Crystal record: TeS3O8 (C2)

TeS3O8 was derived from TeO2 (P41212) by replacing 75% of the Te by Se in an ordered pattern, then replacing Se by S.

PBEsol: plane-wave DFT (VASP), gave the structure
HSE06: hybrid DFT (VASP), at the PBEsol geometry
SCAN+rVV10: meta-GGA DFT (VASP), at the PBEsol geometry

Computing times, on virtual CPUs of a shared AMD EPYC server
Method | k-points | One run
PBEsol (VASP) | 6×6×4 | 4.7 min on 1 CPU
SCAN+rVV10 (VASP) | 6×6×4 | 4.7 min on 2 CPUs
RS-DDH (VASP) | 3×3×2 | 2.4 min on 6 CPUs
HSE06 (VASP) | 4×4×2 | 4.9 min on 16 CPUs
HSE06+BSE (VASP) | 5×5×4 | 14 min on 16 CPUs
One run is the wall time to compute the 12-atom cell from scratch, at fixed geometry with those k-points, plus any analysis of its bands, orbitals and charges, which differs between methods. One run of RS-DDH (VASP) leaves out the run for its permittivity. Semilocal runs correct the energies, forces and stresses of HSE06 (VASP) for a coarse k-mesh, and a single run's time leaves them out. The time of a method with +BSE in its name includes its semilocal bands and screening, but not the run whose gap it borrows.

An atom moved by 2.5 Å as the cell relaxed, so its bonds may not be those that it was built with. The cell's proportions changed by 74% as it relaxed. Spin-orbit coupling is left out of the properties listed below, though the crystal holds Te. The formation energy's elemental references include the S8 molecule. SCAN+rVV10 is the meta-GGA SCAN with nonlocal correlation for dispersion forces. SCAN+rVV10 typically makes a semiconductor's gap 0.8 eV too narrow. The HSE06 k-mesh is coarse, which can put its gap about 0.05 eV off.

The crystal is monoclinic, C2 (No. 5), with a = 7.462 Å, b = 5.545 Å, c = 9.807 Å, β = 97.3°. Its sites are O 4c (0.288, 0.620, 0.063), 4c (0.477, 0.265, 0.148), 4c (0.169, 0.339, 0.214), 4c (0.155, 0.323, 0.563); S 4c (0.342, 0.464, 0.197), 2b (0, 0.457, 1/2); Te 2a (0, 0.524, 0).

Property | PBEsol | HSE06 | SCAN+rVV10
Band gap (eV) | 2.38 | 3.71 | 2.62
Formation energy (eV/atom) | −1.092 | n/a | n/a
Volume per atom (Å³) | 16.77 | n/a | n/a
Harmonic-mean hole mass (m_e) | 3.39 | 3.69 | 3.48

In PBEsol the gap is direct; the valence edge is mainly O p; the conduction edge is mainly O p and S p. The hybrid RS-DDH in the program VASP disagrees on the band gap, giving 4.89 eV. r2SCAN in the program VASP has no result, as it relaxes the crystal to another structure. The machine-learned potential MACE-MPA-0 has no result, as it relaxes the crystal to another structure. Excitons were added by the Bethe-Salpeter equation (HSE06+BSE, in VASP), on r2SCAN bands moved rigidly to the gap of HSE06. In tests, such excitons' binding energies lay 10 to 90% above those of published calculations. The ions are held still. In a polar crystal their screening weakens the real binding, at times severalfold if it is well under 1 eV. HSE06's gap is often 1 to 3 eV too narrow in a wide-gap crystal, and about 1 eV in a thin film, which puts the excitons too low by as much, and an index up to 15% too high. In HSE06+BSE, the lowest direct exciton's binding energy is 2.89 eV and the lowest bright exciton's energy is 2.91 eV. The binding energy counts from the smallest direct gap, and that exciton is dark or weak.